Relaxed structures: AgInS2

In strained AgInS2, one Ag atom in 8 was replaced by Zn, Hg or Pb. All runs used one cell of 32 atoms, in which the atoms and the lattice normal to the strained plane relaxed.

AgInS2 (Fdd2), under -1% of biaxial strain in the (110) plane, relaxed in PBEsol:
{"group": "Fdd2", "cell": {"a": 8.122, "b": 8.294, "c": 11.227}, "sites": [["Ag", "8a", 0, 0, 0.252], ["In", "8a", 0, 0, 0.7507], ["S", "16b", 0.0017, 0.2475, 0.8736]]}

AgInS2 (Fdd2), under -1% of biaxial strain in the (110) plane, relaxed in r2SCAN:
{"group": "Fdd2", "cell": {"a": 8.122, "b": 8.489, "c": 11.227}, "sites": [["Ag", "8a", 0, 0, 0.2446], ["In", "8a", 0, 0, 0.7493], ["S", "16b", 0.0039, 0.2567, 0.1281]]}

Zn substituting for Ag in AgInS2 (Fdd2), under -1% of biaxial strain in the (110) plane, 1 in 8, relaxed in PBEsol:
32
Lattice="-0.0017 -0.0024 8.282 0.2118 9.8694 4.1382 -9.3077 -3.289 -4.1382" pbc="T T T"
Ag -6.895 -0.021 -0.01
S -6.873 2.477 0.018
In -4.539 3.284 0
Zn -9.086 6.573 0
Ag -1.028 3.226 2.01
S -8.012 5.847 1.979
In -5.607 6.594 2.02
S -5.765 -0.799 2.074
In -3.438 0.035 2.092
S -3.425 2.502 2.068
Ag -8.024 3.341 2.063
S -1.038 5.73 2.089
S -9.234 -0.95 4.088
S -2.339 -0.821 4.137
In -6.884 0.008 4.136
In -0.021 0.013 4.141
S 0.046 2.476 4.145
Ag -4.579 3.311 4.141
S -4.545 5.817 4.121
In -2.163 6.533 4.146
S -6.949 2.495 4.161
S -1.988 9.066 4.194
S -5.769 -0.809 6.193
S -3.45 2.468 6.214
In -1.111 3.252 6.19
S -1.047 5.723 6.208
Ag -5.685 6.574 6.219
Ag -3.387 -0.035 6.272
In -8.019 3.26 6.261
S -8.062 5.778 6.303
S -4.505 5.751 8.264
Ag -2.139 6.553 8.292

Zn substituting for Ag in AgInS2 (Fdd2), under -1% of biaxial strain in the (110) plane, 1 in 8, relaxed in r2SCAN:
32
Lattice="-0.0085 -0.0117 8.4743 0.2085 9.8648 4.2233 -9.3043 -3.2844 -4.2233" pbc="T T T"
Ag -6.878 -0.074 -0.009
S -6.865 2.477 0
In -4.531 3.278 0
Zn -9.085 6.572 0
S -8.02 5.878 1.995
In -5.612 6.583 2.034
S -3.449 2.501 2.087
Ag -0.992 3.21 2.06
Ag -7.991 3.327 2.12
S -5.775 -0.775 2.166
In -3.441 0.037 2.157
S -1.041 5.761 2.175
S -9.253 -0.938 4.153
S -2.332 -0.784 4.203
In -6.899 0.002 4.237
Ag -4.575 3.301 4.237
S -4.557 5.858 4.164
In -9.066 6.55 4.237
In -2.169 6.54 4.238
S 0.007 2.448 4.271
S -6.998 2.483 4.311
S -2.013 9.071 4.321
S -5.806 -0.825 6.299
In -1.12 3.245 6.318
S -1.079 5.716 6.309
Ag -3.368 -0.074 6.414
S -3.463 2.482 6.388
In -8.017 3.259 6.44
Ag -5.669 6.537 6.354
S -8.101 5.766 6.48
S -4.509 5.734 8.474
Ag -2.09 6.544 8.483

Hg substituting for Ag in AgInS2 (Fdd2), under -1% of biaxial strain in the (110) plane, 1 in 8, relaxed in PBEsol:
32
Lattice="0.0003 0.0005 8.389 0.2129 9.8709 4.195 -9.3087 -3.2905 -4.195" pbc="T T T"
S -2.418 -0.819 0.011
Ag -6.899 -0.023 0.002
S -6.875 2.48 -0.013
In -4.536 3.282 0
Hg -9.055 6.551 0
S -5.82 -0.809 2.117
In -3.489 0.016 2.117
S -3.44 2.484 2.076
Ag -7.978 3.238 2.097
Ag -1.07 3.286 2.132
S -1.039 5.792 2.11
In -5.572 6.575 2.092
S -7.931 5.748 2.163
S -2.356 -0.803 4.163
In -6.895 -0.005 4.198
In -0.026 0.019 4.194
S -6.891 2.466 4.213
S 0.026 2.489 4.226
Ag -4.521 3.271 4.194
S -4.498 5.774 4.176
In -2.152 6.551 4.191
S -7.941 5.735 6.226
S -5.826 -0.824 6.279
Ag -3.455 -0.011 6.257
S -3.435 2.49 6.313
In -7.988 3.235 6.297
In -1.106 3.31 6.272
S -1.052 5.781 6.272
Ag -5.571 6.565 6.292
S 0.022 2.553 8.378
S -4.506 5.755 8.402
Ag -2.137 6.561 8.387

Hg substituting for Ag in AgInS2 (Fdd2), under -1% of biaxial strain in the (110) plane, 1 in 8, relaxed in r2SCAN:
32
Lattice="0.0011 0.0015 8.5914 0.2132 9.8714 4.2974 -9.3091 -3.291 -4.2974" pbc="T T T"
S -6.879 2.501 -0.055
S -2.443 -0.81 0.047
Ag -6.874 -0.053 0.003
In -4.535 3.281 0
Hg -9.005 6.515 0
S -3.468 2.478 2.088
Ag -7.938 3.211 2.148
In -5.575 6.567 2.147
S -5.833 -0.787 2.209
In -3.496 0.012 2.164
Ag -1.044 3.274 2.186
S -7.937 5.772 2.25
S -1.04 5.829 2.199
S -2.362 -0.768 4.225
S -4.493 5.801 4.239
In -6.91 -0.014 4.301
In -0.019 0.015 4.296
Ag -4.49 3.25 4.296
In -2.147 6.569 4.29
S -6.915 2.454 4.352
S -0.008 2.486 4.367
S -7.964 5.734 6.342
S -5.861 -0.835 6.392
Ag -3.435 -0.032 6.406
In -7.981 3.242 6.445
In -1.104 3.318 6.428
S -1.076 5.787 6.382
Ag -5.532 6.537 6.444
S -3.438 2.52 6.503
S 0.006 2.575 8.545
S -4.527 5.753 8.646
Ag -2.099 6.547 8.588

Pb substituting for Ag in AgInS2 (Fdd2), under -1% of biaxial strain in the (110) plane, 1 in 8, relaxed in PBEsol:
32
Lattice="0.0135 0.0187 8.5163 0.2194 9.8799 4.2801 -9.3153 -3.2995 -4.2801" pbc="T T T"
S -5.84 -0.8 -2.14
S -6.906 2.506 -0.071
S -2.593 -0.839 0.001
Ag -6.875 0.004 0.003
In -4.549 3.291 0
Pb -9.014 6.521 0
S -5.856 -0.806 2.144
S -3.467 2.482 2.099
Ag -7.964 3.192 2.079
In -3.523 0.014 2.18
Ag -1.103 3.275 2.223
In -5.498 6.609 2.21
S -7.809 5.685 2.392
S -2.358 -0.817 4.22
S -6.862 2.457 4.222
In -6.872 -0.003 4.258
In -0.045 0.047 4.258
S 0.052 2.514 4.296
Ag -4.483 3.258 4.258
S -4.467 5.768 4.294
In -2.133 6.547 4.258
S -7.829 5.657 6.124
Ag -3.442 0.042 6.293
In -7.983 3.173 6.306
In -1.102 3.36 6.336
S -3.429 2.535 6.417
S -1.053 5.832 6.372
Ag -5.51 6.584 6.438
S -0.001 2.744 8.515
Ag -2.142 6.547 8.513
S -4.528 5.794 8.587
S -1.054 5.815 10.656

Pb substituting for Ag in AgInS2 (Fdd2), under -1% of biaxial strain in the (110) plane, 1 in 8, relaxed in r2SCAN:
32
Lattice="0.024 0.0331 8.74 0.2247 9.8872 4.4092 -9.3205 -3.3068 -4.4092" pbc="T T T"
S -5.885 -0.818 -2.211
S -6.943 2.566 -0.125
S -2.498 -0.8 0.034
Ag -6.874 0.011 0.017
In -4.575 3.309 0
Pb -8.878 6.423 0
S -3.504 2.506 2.105
S -5.845 -0.768 2.223
In -3.503 0.036 2.205
Ag -7.934 3.153 2.15
Ag -1.074 3.278 2.25
In -5.507 6.604 2.307
S -7.821 5.7 2.525
S -2.384 -0.755 4.295
In -6.872 -0.043 4.372
In -0.063 0.071 4.37
S -6.875 2.419 4.361
S -0.004 2.534 4.445
Ag -4.449 3.244 4.37
S -4.424 5.806 4.379
In -2.085 6.574 4.368
S -7.837 5.678 6.215
In -7.971 3.198 6.433
Ag -3.426 0.028 6.49
In -1.106 3.349 6.535
S -1.075 5.825 6.517
S -3.453 2.577 6.635
Ag -5.453 6.582 6.59
S 0.003 2.656 8.706
Ag -2.137 6.559 8.723
S -4.586 5.825 8.865
S -1.04 5.879 10.951
